Relaxed structures: GaAl3As3Sb

Biaxial strain was applied to GaAl3As3Sb in the (100) plane. Positive strain is tensile. Indices refer to the conventional cell of the ordered crystal (Cm). The atoms and the rest of the lattice relaxed, so that the only stress is the imposed one.

GaAl3As3Sb (Cm), relaxed in HSE06 (our DFT code):
{"group": "Cm", "cell": {"a": 13.601, "b": 4.101, "c": 7.105, "beta": 100.09}, "sites": [["Al", "2a", 0.2476, 0.5, 0.2504], ["Al", "2a", 0.2607, 0, 0.753], ["Al", "2a", 0.4975, 0.5, 0.0142], ["As", "2a", 0.0623, 0.5, 0.1857], ["As", "2a", 0.3102, 0, 0.432], ["As", "2a", 0.3139, 0.5, 0.9438], ["Ga", "2a", 0.4946, 0, 0.483], ["Sb", "2a", 0.0633, 0, 0.6879]]}

GaAl3As3Sb (Cm), relaxed in PBEsol (our DFT code):
{"group": "Cm", "cell": {"a": 13.567, "b": 4.094, "c": 7.087, "beta": 100.1}, "sites": [["Al", "2a", 0.2475, 0.5, 0.2508], ["Al", "2a", 0.261, 0, 0.7528], ["Al", "2a", 0.4974, 0.5, 0.0145], ["As", "2a", 0.0623, 0.5, 0.1859], ["As", "2a", 0.3106, 0, 0.4319], ["As", "2a", 0.3135, 0.5, 0.944], ["Ga", "2a", 0.4946, 0, 0.4828], ["Sb", "2a", 0.0632, 0, 0.6874]]}

GaAl3As3Sb (Cm), relaxed in WC (SIESTA):
{"group": "Cm", "cell": {"a": 13.659, "b": 4.121, "c": 7.133, "beta": 100.11}, "sites": [["Al", "2a", 0.0026, 0, 0.9858], ["Al", "2a", 0.2392, 0.5, 0.2471], ["Al", "2a", 0.2524, 0, 0.7492], ["As", "2a", 0.1864, 0, 0.056], ["As", "2a", 0.1897, 0.5, 0.5681], ["As", "2a", 0.4377, 0, 0.8146], ["Ga", "2a", 0.0053, 0.5, 0.5169], ["Sb", "2a", 0.4367, 0.5, 0.3122]]}

GaAl3As3Sb (Cm), -0.5% biaxial strain in the (100) plane, relaxed in HSE06 (our DFT code):
{"group": "Cm", "cell": {"a": 13.631, "b": 4.081, "c": 7.07, "beta": 100.01}, "sites": [["Al", "2a", 0.0027, 0, 0.9858], ["Al", "2a", 0.2395, 0.5, 0.2471], ["Al", "2a", 0.2527, 0, 0.7497], ["As", "2a", 0.1859, 0, 0.056], ["As", "2a", 0.1895, 0.5, 0.568], ["As", "2a", 0.4375, 0, 0.8143], ["Ga", "2a", 0.0057, 0.5, 0.5171], ["Sb", "2a", 0.4364, 0.5, 0.312]]}

GaAl3As3Sb (Cm), -0.5% biaxial strain in the (100) plane, relaxed in PBEsol (our DFT code):
{"group": "Cm", "cell": {"a": 13.6, "b": 4.074, "c": 7.052, "beta": 100.03}, "sites": [["Al", "2a", 0.0029, 0, 0.9856], ["Al", "2a", 0.2393, 0.5, 0.2473], ["Al", "2a", 0.2528, 0, 0.7493], ["As", "2a", 0.1862, 0, 0.0558], ["As", "2a", 0.1891, 0.5, 0.5681], ["As", "2a", 0.4375, 0, 0.8141], ["Ga", "2a", 0.0057, 0.5, 0.5174], ["Sb", "2a", 0.4365, 0.5, 0.3125]]}

GaAl3As3Sb (Cm), -0.5% biaxial strain in the (100) plane, relaxed in r2SCAN (our DFT code):
{"group": "Cm", "cell": {"a": 13.62, "b": 4.079, "c": 7.063, "beta": 100.03}, "sites": [["Al", "2a", 0.0028, 0, 0.9854], ["Al", "2a", 0.2393, 0.5, 0.2472], ["Al", "2a", 0.2527, 0, 0.7495], ["As", "2a", 0.1859, 0, 0.0559], ["As", "2a", 0.1894, 0.5, 0.5681], ["As", "2a", 0.4375, 0, 0.8141], ["Ga", "2a", 0.0058, 0.5, 0.5173], ["Sb", "2a", 0.4366, 0.5, 0.3123]]}

GaAl3As3Sb (Cm), -0.5% biaxial strain in the (100) plane, relaxed in WC (SIESTA):
{"group": "Cm", "cell": {"a": 13.692, "b": 4.1, "c": 7.098, "beta": 100.03}, "sites": [["Al", "2a", 0.0029, 0, 0.9859], ["Al", "2a", 0.2395, 0.5, 0.2472], ["Al", "2a", 0.2527, 0, 0.7493], ["As", "2a", 0.1862, 0, 0.0558], ["As", "2a", 0.1894, 0.5, 0.5681], ["As", "2a", 0.4374, 0, 0.8146], ["Ga", "2a", 0.0056, 0.5, 0.5171], ["Sb", "2a", 0.4364, 0.5, 0.3121]]}

GaAl3As3Sb (Cm), -1% biaxial strain in the (100) plane, relaxed in HSE06 (our DFT code):
{"group": "Cm", "cell": {"a": 13.662, "b": 4.06, "c": 7.034, "beta": 99.94}, "sites": [["Al", "2a", 0.003, 0, 0.9859], ["Al", "2a", 0.2397, 0.5, 0.2472], ["Al", "2a", 0.253, 0, 0.7497], ["As", "2a", 0.1856, 0, 0.0558], ["As", "2a", 0.1893, 0.5, 0.568], ["As", "2a", 0.4372, 0, 0.8143], ["Ga", "2a", 0.0061, 0.5, 0.5172], ["Sb", "2a", 0.4361, 0.5, 0.3118]]}

GaAl3As3Sb (Cm), -1% biaxial strain in the (100) plane, relaxed in PBEsol (our DFT code):
{"group": "Cm", "cell": {"a": 13.633, "b": 4.054, "c": 7.016, "beta": 99.96}, "sites": [["Al", "2a", 0.0032, 0, 0.9857], ["Al", "2a", 0.2395, 0.5, 0.2474], ["Al", "2a", 0.2531, 0, 0.7493], ["As", "2a", 0.1859, 0, 0.0556], ["As", "2a", 0.1889, 0.5, 0.5681], ["As", "2a", 0.4372, 0, 0.8141], ["Ga", "2a", 0.006, 0.5, 0.5175], ["Sb", "2a", 0.4361, 0.5, 0.3123]]}

GaAl3As3Sb (Cm), -1% biaxial strain in the (100) plane, relaxed in r2SCAN (our DFT code):
{"group": "Cm", "cell": {"a": 13.65, "b": 4.058, "c": 7.028, "beta": 99.96}, "sites": [["Al", "2a", 0.0031, 0, 0.9855], ["Al", "2a", 0.2396, 0.5, 0.2473], ["Al", "2a", 0.2529, 0, 0.7496], ["As", "2a", 0.1857, 0, 0.0558], ["As", "2a", 0.1891, 0.5, 0.5681], ["As", "2a", 0.4372, 0, 0.8141], ["Ga", "2a", 0.0061, 0.5, 0.5175], ["Sb", "2a", 0.4362, 0.5, 0.3122]]}

GaAl3As3Sb (Cm), -1% biaxial strain in the (100) plane, relaxed in WC (SIESTA):
{"group": "Cm", "cell": {"a": 13.725, "b": 4.079, "c": 7.062, "beta": 99.96}, "sites": [["Al", "2a", 0.0032, 0, 0.9859], ["Al", "2a", 0.2397, 0.5, 0.2473], ["Al", "2a", 0.253, 0, 0.7494], ["As", "2a", 0.1859, 0, 0.0557], ["As", "2a", 0.1891, 0.5, 0.5681], ["As", "2a", 0.4371, 0, 0.8146], ["Ga", "2a", 0.0059, 0.5, 0.5173], ["Sb", "2a", 0.436, 0.5, 0.3118]]}

GaAl3As3Sb (Cm), -1.5% biaxial strain in the (100) plane, relaxed in HSE06 (our DFT code):
{"group": "Cm", "cell": {"a": 13.693, "b": 4.04, "c": 6.999, "beta": 99.87}, "sites": [["Al", "2a", 0.0033, 0, 0.9859], ["Al", "2a", 0.24, 0.5, 0.2473], ["Al", "2a", 0.2533, 0, 0.7498], ["As", "2a", 0.1854, 0, 0.0556], ["As", "2a", 0.189, 0.5, 0.568], ["As", "2a", 0.437, 0, 0.8142], ["Ga", "2a", 0.0064, 0.5, 0.5174], ["Sb", "2a", 0.4357, 0.5, 0.3117]]}

GaAl3As3Sb (Cm), -1.5% biaxial strain in the (100) plane, relaxed in PBEsol (our DFT code):
{"group": "Cm", "cell": {"a": 13.667, "b": 4.033, "c": 6.981, "beta": 99.88}, "sites": [["Al", "2a", 0.0035, 0, 0.9857], ["Al", "2a", 0.2398, 0.5, 0.2475], ["Al", "2a", 0.2534, 0, 0.7494], ["As", "2a", 0.1856, 0, 0.0554], ["As", "2a", 0.1886, 0.5, 0.5682], ["As", "2a", 0.437, 0, 0.8141], ["Ga", "2a", 0.0064, 0.5, 0.5177], ["Sb", "2a", 0.4358, 0.5, 0.3121]]}

GaAl3As3Sb (Cm), -1.5% biaxial strain in the (100) plane, relaxed in r2SCAN (our DFT code):
{"group": "Cm", "cell": {"a": 13.68, "b": 4.038, "c": 6.992, "beta": 99.88}, "sites": [["Al", "2a", 0.0034, 0, 0.9855], ["Al", "2a", 0.2398, 0.5, 0.2474], ["Al", "2a", 0.2532, 0, 0.7497], ["As", "2a", 0.1854, 0, 0.0556], ["As", "2a", 0.1889, 0.5, 0.5681], ["As", "2a", 0.437, 0, 0.8141], ["Ga", "2a", 0.0064, 0.5, 0.5176], ["Sb", "2a", 0.4359, 0.5, 0.312]]}

GaAl3As3Sb (Cm), -1.5% biaxial strain in the (100) plane, relaxed in WC (SIESTA):
{"group": "Cm", "cell": {"a": 13.759, "b": 4.059, "c": 7.026, "beta": 99.89}, "sites": [["Al", "2a", 0.0035, 0, 0.986], ["Al", "2a", 0.24, 0.5, 0.2474], ["Al", "2a", 0.2533, 0, 0.7494], ["As", "2a", 0.1856, 0, 0.0554], ["As", "2a", 0.1888, 0.5, 0.5681], ["As", "2a", 0.4369, 0, 0.8146], ["Ga", "2a", 0.0062, 0.5, 0.5174], ["Sb", "2a", 0.4357, 0.5, 0.3117]]}

GaAl3As3Sb (Cm), -1.5% biaxial strain in the (100) plane, other dimensions held, relaxed in HSE06 (our DFT code):
{"group": "Cm", "cell": {"a": 13.595, "b": 4.04, "c": 6.999, "beta": 99.94}, "sites": [["Al", "2a", 0.0031, 0, 0.9858], ["Al", "2a", 0.2396, 0.5, 0.2471], ["Al", "2a", 0.253, 0, 0.7497], ["As", "2a", 0.1857, 0, 0.0557], ["As", "2a", 0.1893, 0.5, 0.5681], ["As", "2a", 0.4371, 0, 0.8144], ["Ga", "2a", 0.0062, 0.5, 0.5174], ["Sb", "2a", 0.436, 0.5, 0.3117]]}

GaAl3As3Sb (Cm), -1.5% biaxial strain in the (100) plane, other dimensions held, relaxed in PBEsol (our DFT code):
{"group": "Cm", "cell": {"a": 13.561, "b": 4.033, "c": 6.981, "beta": 99.96}, "sites": [["Al", "2a", 0.0033, 0, 0.9856], ["Al", "2a", 0.2394, 0.5, 0.2473], ["Al", "2a", 0.2531, 0, 0.7492], ["As", "2a", 0.186, 0, 0.0555], ["As", "2a", 0.1889, 0.5, 0.5682], ["As", "2a", 0.4372, 0, 0.8143], ["Ga", "2a", 0.0061, 0.5, 0.5177], ["Sb", "2a", 0.436, 0.5, 0.3122]]}

GaAl3As3Sb (Cm), -1.5% biaxial strain in the (100) plane, other dimensions held, relaxed in r2SCAN (our DFT code):
{"group": "Cm", "cell": {"a": 13.585, "b": 4.038, "c": 6.992, "beta": 99.95}, "sites": [["Al", "2a", 0.0032, 0, 0.9854], ["Al", "2a", 0.2395, 0.5, 0.2472], ["Al", "2a", 0.253, 0, 0.7496], ["As", "2a", 0.1857, 0, 0.0557], ["As", "2a", 0.1892, 0.5, 0.5682], ["As", "2a", 0.4372, 0, 0.8142], ["Ga", "2a", 0.0062, 0.5, 0.5176], ["Sb", "2a", 0.4361, 0.5, 0.3121]]}

GaAl3As3Sb (Cm), -1.5% biaxial strain in the (100) plane, other dimensions held, relaxed in WC (SIESTA):
{"group": "Cm", "cell": {"a": 13.653, "b": 4.059, "c": 7.026, "beta": 99.96}, "sites": [["Al", "2a", 0.0033, 0, 0.9858], ["Al", "2a", 0.2396, 0.5, 0.2473], ["Al", "2a", 0.253, 0, 0.7493], ["As", "2a", 0.186, 0, 0.0555], ["As", "2a", 0.1892, 0.5, 0.5681], ["As", "2a", 0.437, 0, 0.8147], ["Ga", "2a", 0.006, 0.5, 0.5175], ["Sb", "2a", 0.4359, 0.5, 0.3118]]}
